Computed properties of NiCo6Ge (P-6m2)

This crystal was derived from FeCo6Ge (P-6m2) by replacing Fe by Ni.

Method
PBEsol: plane-wave DFT (VASP), gave the structure
HSE06: hybrid DFT (our DFT code), at the PBEsol geometry
PET-OMat-S: machine-learned potential, relaxed for itself

Computing times, on virtual CPUs of a shared AMD EPYC server
Method | k-points | One run
PBEsol (VASP) | 8×8×9 | not given
MS-PBEl (VASP) | 8×8×9 | not given
r2SCAN (our DFT code) | 8×8×9 | 80 s on 1 CPU
HSE06 (our DFT code) | 7×7×7 | 1.8 min on 8 CPUs
HISS (our DFT code) | 7×7×7 | 90 s on 8 CPUs
PET-OMat-S | n/a | under 1 s on 1 CPU
PBEsol+DMFT (w2dynamics) | 14×14×14 | not given
One run is the wall time to compute the 8-atom cell from scratch, at fixed geometry with those k-points, plus any analysis of its bands, orbitals and charges, which differs between methods. DMFT's k-points and times are for primitive cells, which can have fewer atoms, and one run covers its bands and all the iterations of its loop.

The anisotropy is the energy with the spins across an axis, as a mean over such directions, less that with them along it. Here that axis is the crystal's main axis of symmetry. It is the spin-orbit part alone, with no dipolar or shape energy, for a perfectly ordered crystal at 0 K, from the magnetic force theorem on a finer k-mesh than the one listed (in the first method, 15×15×16). In tests on 17 metals, PBEsol gave the measured sign for 16, but came within a factor of two for only 10. HSE06 tends to make a metal's bands too wide and its moments too large, so a GGA is often nearer to measurement. The spins were started parallel, and another order may lie lower. A review of the runs doubts the spin moment per atom from HISS (our DFT code), as the run may have ended in a false, metastable or unconverged electronic or spin state.

Structure
The crystal is hexagonal (P-6m2). Its primitive cell in extended XYZ format, in Å:
8
Lattice="4.956 0 0 -2.478 4.292 0 0 0 4.0081" pbc="T T T"
Ni 0 0 0
Co 1.255 2.137 0
Co 3.701 2.137 0
Co 2.478 0.019 0
Co 3.724 0.711 2.004
Co 1.232 0.711 2.004
Co 2.478 2.87 2.004
Ge 0 2.861 2.004

Stability
At 0 K, LDA in our DFT code finds no imaginary vibration at the zone centre.

Properties
Method | Formation energy (eV/atom) | Spin moment per atom (μB) | Volume per atom (Å³) | Magnetocrystalline anisotropy (positive for an easy axis), in meV/atom
PBEsol | −0.057 | 1.14 | 10.66 | 0.009
HSE06 | n/a | 1.50 | n/a | n/a
PET-OMat-S | −0.036 | n/a | 11.11 | n/a

It has no band gap in PBEsol, and the states at the Fermi level are mainly Co d. It has none in HSE06 or HISS either. Dynamical mean-field theory (PBEsol+DMFT in w2dynamics; U = 7.3 eV and J = 0.88 eV on Co d; U = 8.5 eV and J = 0.93 eV on Ni d) describes the paramagnet at 600 K. Such results depend on U and J. The paramagnet is a Fermi liquid. It has a mass enhancement of 2.0 and no large unscreened d moment.